Relaxed structures: TiCu2Ga

Films of TiCu2Ga with (110) faces were cut to different thicknesses. Each has the bulk's composition, and bare surfaces. The in-plane lattice was held at the bulk's, and all atoms relaxed.

TiCu2Ga (Fm-3m), relaxed in r2SCAN+D3(BJ)-ATM:
{"group": "Fm-3m", "cell": {"a": 5.94}, "sites": [["Cu", "8c", 0.25, 0.25, 0.25], ["Ga", "4b", 0, 0, 0.5], ["Ti", "4a", 0, 0, 0]]}

The (110) surface of TiCu2Ga (Fm-3m), 4.2 Å film, relaxed in r2SCAN:
8
Lattice="4.2163 0 0 0 5.9628 0 0 0 15.0988" pbc="T T F"
Cu 0 1.647 6.244
Cu 0 4.316 6.244
Ga 2.108 0 6.45
Ti 2.108 2.981 6.968
Ti 0 0 8.131
Ga 0 2.981 8.648
Cu 2.108 1.334 8.855
Cu 2.108 4.628 8.855

The (110) surface of TiCu2Ga (Fm-3m), 4.2 Å film, relaxed in PBEsol:
8
Lattice="4.1977 0 0 0 5.9364 0 0 0 15.0988" pbc="T T F"
Cu 0 1.642 6.253
Cu 0 4.294 6.253
Ga 2.099 0 6.456
Ti 2.099 2.968 6.968
Ti 0 0 8.131
Ga 0 2.968 8.643
Cu 2.099 1.326 8.846
Cu 2.099 4.61 8.846

The (110) surface of TiCu2Ga (Fm-3m), 4.2 Å film, relaxed in r2SCAN+D3(BJ)-ATM:
8
Lattice="4.2005 0 0 0 5.9404 0 0 0 15.0988" pbc="T T F"
Cu 0 1.638 6.239
Cu 0 4.302 6.239
Ga 2.1 0 6.446
Ti 2.1 2.97 6.967
Ti 0 0 8.131
Ga 0 2.97 8.653
Cu 2.1 1.332 8.86
Cu 2.1 4.608 8.86

The (110) surface of TiCu2Ga (Fm-3m), 6.3 Å film, relaxed in r2SCAN:
12
Lattice="4.2163 0 0 0 5.9628 0 0 0 17.1976" pbc="T T F"
Ga 2.108 0 6.488
Cu 0 1.507 6.478
Ti 2.108 2.981 6.532
Cu 0 4.456 6.478
Ti 0 0 8.599
Cu 2.108 1.494 8.599
Ga 0 2.981 8.599
Cu 2.108 4.469 8.599
Ga 2.108 0 10.71
Cu 0 1.507 10.719
Ti 2.108 2.981 10.666
Cu 0 4.456 10.719

The (110) surface of TiCu2Ga (Fm-3m), 6.3 Å film, relaxed in PBEsol:
12
Lattice="4.1977 0 0 0 5.9364 0 0 0 17.1976" pbc="T T F"
Ga 2.099 0 6.488
Cu 0 1.499 6.489
Ti 2.099 2.968 6.547
Cu 0 4.438 6.489
Ti 0 0 8.599
Cu 2.099 1.483 8.599
Ga 0 2.968 8.599
Cu 2.099 4.453 8.599
Ga 2.099 0 10.709
Cu 0 1.499 10.709
Ti 2.099 2.968 10.651
Cu 0 4.438 10.709

The (110) surface of TiCu2Ga (Fm-3m), 6.3 Å film, relaxed in r2SCAN+D3(BJ)-ATM:
12
Lattice="4.2005 0 0 0 5.9404 0 0 0 17.1976" pbc="T T F"
Ga 2.1 0 6.492
Cu 0 1.499 6.482
Ti 2.1 2.97 6.531
Cu 0 4.441 6.482
Ti 0 0 8.599
Cu 2.1 1.491 8.599
Ga 0 2.97 8.599
Cu 2.1 4.449 8.599
Ga 2.1 0 10.706
Cu 0 1.499 10.715
Ti 2.1 2.97 10.666
Cu 0 4.441 10.715

The (110) surface of TiCu2Ga (Fm-3m), 8.4 Å film, relaxed in r2SCAN:
16
Lattice="4.2163 0 0 0 5.9628 0 0 0 19.2964" pbc="T T F"
Ga 2.108 0 6.463
Cu 0 1.526 6.47
Ti 2.108 2.981 6.509
Cu 0 4.436 6.47
Ti 0 0 8.57
Cu 2.108 1.509 8.598
Ga 0 2.981 8.606
Cu 2.108 4.454 8.598
Ga 2.108 0 10.69
Cu 0 1.472 10.698
Ti 2.108 2.981 10.727
Cu 0 4.49 10.698
Ti 0 0 12.787
Cu 2.108 1.455 12.826
Ga 0 2.981 12.834
Cu 2.108 4.508 12.826

The (110) surface of TiCu2Ga (Fm-3m), 8.4 Å film, relaxed in PBEsol:
16
Lattice="4.1977 0 0 0 5.9364 0 0 0 19.2964" pbc="T T F"
Ga 2.099 0 6.469
Cu 0 1.517 6.489
Ti 2.099 2.968 6.525
Cu 0 4.419 6.489
Ti 0 0 8.58
Cu 2.099 1.501 8.598
Ga 0 2.968 8.612
Cu 2.099 4.436 8.598
Ga 2.099 0 10.684
Cu 0 1.468 10.698
Ti 2.099 2.968 10.717
Cu 0 4.469 10.698
Ti 0 0 12.772
Cu 2.099 1.451 12.807
Ga 0 2.968 12.828
Cu 2.099 4.486 12.807

The (110) surface of TiCu2Ga (Fm-3m), 8.4 Å film, relaxed in r2SCAN+D3(BJ)-ATM:
16
Lattice="4.2005 0 0 0 5.9404 0 0 0 19.2964" pbc="T T F"
Ga 2.1 0 6.469
Cu 0 1.517 6.478
Ti 2.1 2.97 6.516
Cu 0 4.423 6.478
Ti 0 0 8.575
Cu 2.1 1.503 8.602
Ga 0 2.97 8.608
Cu 2.1 4.437 8.602
Ga 2.1 0 10.688
Cu 0 1.467 10.694
Ti 2.1 2.97 10.722
Cu 0 4.473 10.694
Ti 0 0 12.781
Cu 2.1 1.453 12.818
Ga 0 2.97 12.827
Cu 2.1 4.487 12.818
